Na2Si2O5 (P4/mmm)

Na2Si2O5 was derived from Na2Hf2O5 (P4/mmm) by replacing Hf by Si.

How was it computed?
Our DFT code relaxed the cell in PBE, with our DFT code's soft PAW datasets, plane waves to 420 eV, Gaussian smearing of 0.1 eV. That geometry also served for the hybrid PBE0@PBE (GPAW) and r2SCAN (VASP). A copy was also relaxed with the machine-learned potential SevenNet-l3i5.

Computing times, on virtual CPUs of a shared Intel Xeon (Granite Rapids) server
Method | k-points | One run
PBE (our DFT code) | 8×8×4 | 18 s on 1 CPU
r2SCAN (VASP) | 8×8×4 | not given
PBE0@PBE (GPAW) | 5×5×2 | not given
SevenNet-l3i5 | n/a | under 1 s on 1 CPU
One run is the wall time to compute the 9-atom cell from scratch, at fixed geometry with those k-points, plus any analysis of its bands, orbitals and charges, which differs between methods.

A machine-learned potential finds that this structure, once disturbed, distorts and gains at least 8 meV per atom. The PBE0@PBE k-mesh misses a band edge, which was reached by a step of 0.28 eV along the PBE bands.

Where are the atoms?
data_Na2Si2O5
_symmetry_space_group_name_H-M 'P4/mmm'
_symmetry_Int_Tables_number 123
_cell_length_a 3.439
_cell_length_b 3.439
_cell_length_c 7.572
_cell_angle_alpha 90
_cell_angle_beta 90
_cell_angle_gamma 90
loop_
_atom_site_label
_atom_site_fract_x
_atom_site_fract_y
_atom_site_fract_z
O1 0 0.5 0.2284
O2 0.5 0.5 0.5
Na1 0 0 0
Na2 0 0 0.5
Si1 0.5 0.5 0.2758

What does the calculation predict?
Band gap (eV): PBE gives 1.12, PBE0@PBE gives 3.71, r2SCAN gives 1.74
Formation energy (eV/atom): PBE gives −2.165, SevenNet-l3i5 gives −2.228
Volume per atom (Å³): PBE gives 9.95, SevenNet-l3i5 gives 8.93
Harmonic-mean electron mass (m_e): PBE gives 0.395, r2SCAN gives 0.415
Highest TO phonon at Γ (cm⁻¹): PBE gives 967, SevenNet-l3i5 gives 936

In PBE the gap is indirect; the valence edge is mainly O p; the conduction edge is mainly Si s and O s.

What is known of its stability?
At 0 K, PBE finds it unstable against strain.